Computed properties of GaSi2VO8 (I-4m2)

This crystal was modelled from InSi2VO8 (I-4m2; itself made from ZrSiO4 by substitution) by replacing In by Ga.

How was it computed?
The geometry is from PBE (ABINIT, 46 Ha cutoff) under symmetry constraints. Single-point runs followed with the hybrid PBEsol0 (VASP). Values from the machine-learned potential SevenNet-l3i5 follow a separate relaxation.

Computing times, on virtual CPUs of a shared server
Method | k-points | One run
PBE (ABINIT) | 5×5×5 | 3.3 min on 16 CPUs
mBJ (VASP) | 5×5×5 | not given
PBEsol0 (VASP) | 3×3×3 | not given
SevenNet-l3i5 | n/a | 1.9 s on 1 CPU
One run is the wall time to compute the 12-atom cell from scratch, at fixed geometry with those k-points, plus any analysis of its bands, orbitals and charges, which differs between methods.

In PBE, the conduction edge lies off the points of symmetry and was only roughly located, which at times puts the electron mass 10% or more off.

Where are the atoms?
The crystal is tetragonal (I-4m2). Its primitive cell in extended XYZ format, in Å:
12
Lattice="3.0941 3.0941 -3.0217 -3.0941 -3.0941 -3.0217 -3.0941 3.0941 3.0217" pbc="T T T"
O -3.094 1.842 -1.058
O 1.18 3.094 -2.644
O -1.18 3.094 -2.644
O 0 1.252 -4.079
O -1.252 0 -1.964
O 0 4.274 -0.378
O 0 1.914 -0.378
O -1.842 3.094 1.058
Si 0 0 -3.022
Si 0 3.094 -1.511
V -3.094 0 -1.511
Ga 0 0 0

V has 8 O at 1.90 to 2.23 Å; Ga has 8 O at 1.95 to 2.33 Å; Si has 4 O at 1.64 Å.

What is known of its stability?
At 0 K, SevenNet-l3i5 finds no imaginary vibration at the zone centre.

What does the calculation predict?
Property | Method and value
Band gap (eV) | PBE gives 1.27, PBEsol0 gives 3.29
Formation energy (eV/atom) | PBE gives −2.139
Volume per atom (Å³) | PBE gives 9.64, SevenNet-l3i5 gives 9.79
Bulk modulus (GPa) | SevenNet-l3i5 gives 218
Harmonic-mean electron mass (m_e) | PBE gives 2.520
Harmonic-mean hole mass (m_e) | PBE gives 1.83

In PBE the gap is indirect; the valence edge is mainly O p; the conduction edge is mainly V d and O p.